ScHfPb (P4/nmm)

This crystal was built from ScHfSn (P4/nmm) by replacing Sn by Pb.

The geometry is from r2SCAN (VASP, 450 eV cutoff) under symmetry constraints. Single-point runs followed with the hybrid HSE06 (VASP). Values from PBEsol (Quantum ESPRESSO) and the machine-learned potential PET-MAD-S 1.6 follow a separate relaxation.

Computing times, on virtual CPUs of a shared AMD EPYC server
Method | k-points | One run
r2SCAN (VASP) | 8×8×5 | not given
r2SCAN (GPAW) | 8×8×5 | 5.8 min on 4 CPUs
PBEsol (Quantum ESPRESSO) | 8×8×5 | not given
v2-sregTM (VASP) | 8×8×5 | not given
LAK (VASP) | 8×8×5 | not given
HSE06 (VASP) | 8×8×4 | not given
PET-MAD-S 1.6 | n/a | under 1 s on 1 CPU
One run is the wall time to compute the 6-atom cell from scratch, at fixed geometry with those k-points, plus any analysis of its bands, orbitals and charges, which differs between methods. HSE06 (VASP) takes its exact exchange from every second k-point along each axis.

HSE06 tends to make a metal's bands too wide and its moments too large, so a GGA is often nearer to measurement. The density of states is a broadened average over interpolated bands, and can be 20% or more from the value at the Fermi level itself.

Method | Formation energy (eV/atom) | Volume per atom (Å³) | Bulk modulus (GPa) | Density of states at E_F (states/eV per atom)
r2SCAN | −0.407 | 23.92 | n/a | 0.51
HSE06 | n/a | n/a | n/a | 0.33
PBEsol | −0.337 | 23.33 | n/a | 0.64
PET-MAD-S 1.6 | −0.395 | 24.02 | 73 | n/a

It has no band gap in r2SCAN, and the states at the Fermi level are mainly Hf d and Sc d. It has none in HSE06 either.

At 0 K, PET-MAD-S 1.6 finds no imaginary vibration in a supercell of 24 atoms.

The crystal is tetragonal (P4/nmm). Its primitive cell in POSCAR format:
ScHfPb
1.0
4.2583 0 0
0 4.2583 0
0 0 7.9154
Sc Pb Hf
2 2 2
Direct
0.5 0 0.3274
0 0.5 0.6726
0.5 0 0.7119
0 0.5 0.2881
0 0 0
0.5 0.5 0